Trigonal Co6Pd from first principles

The starting structure is that of Co (P6_3/mmc), with 1/7 of the Co replaced by Pd in one ordered arrangement.

How was it computed?
We optimised the atoms and lattice with plane-wave PBEsol in VASP, keeping the symmetry. For comparison we relaxed it with the machine-learned potential PET-OMat-S.

Computing times, on virtual CPUs of a shared server
Method | k-points | One run
PBEsol (VASP) | 16×16×1 | 4.2 min on 16 CPUs
PET-OMat-S | n/a | under 1 s on 1 CPU
One run is the wall time to compute the 14-atom cell from scratch, at fixed geometry with those k-points, plus any analysis of its bands, orbitals and charges, which differs between methods.

The density of states is a broadened average over interpolated bands, and can be 20% or more from the value at the Fermi level itself. The spins were started parallel, and another order may lie lower. The k-mesh alone can make changes of about 3% in the density of states, so its trend here is hardly resolved.

Where are the atoms?
{"space_group": "P-3m1 (No. 164)", "abc_angstrom": [2.519, 2.519, 28.191], "angles": [90, 90, 120], "sites": [["Co", "2d", 0.6667, 0.3333, 0.1894], ["Co", "2d", 0.6667, 0.3333, 0.0336], ["Co", "2d", 0.3333, 0.6667, 0.2574], ["Co", "2d", 0.6667, 0.3333, 0.3272], ["Co", "2d", 0.3333, 0.6667, 0.3961], ["Co", "2d", 0.6667, 0.3333, 0.4654], ["Pd", "2d", 0.3333, 0.6667, 0.1115]]}

What does the calculation predict?
Property | PBEsol | PET-OMat-S
Formation energy (eV/atom) | 0.061 | 0.048
Spin moment per atom (μB) | 1.42 | n/a
Volume per atom (Å³) | 11.06 | 11.60
Bulk modulus (GPa) | n/a | 171
Density of states within 0.4 eV of E_F (states/eV per atom) | 0.96 | n/a

It has no band gap in PBEsol, and the states at the Fermi level are mainly Co d.

What is known of its stability?
At 0 K, PET-OMat-S finds no imaginary vibration at the zone centre. In PBEsol it is unstable against its elements.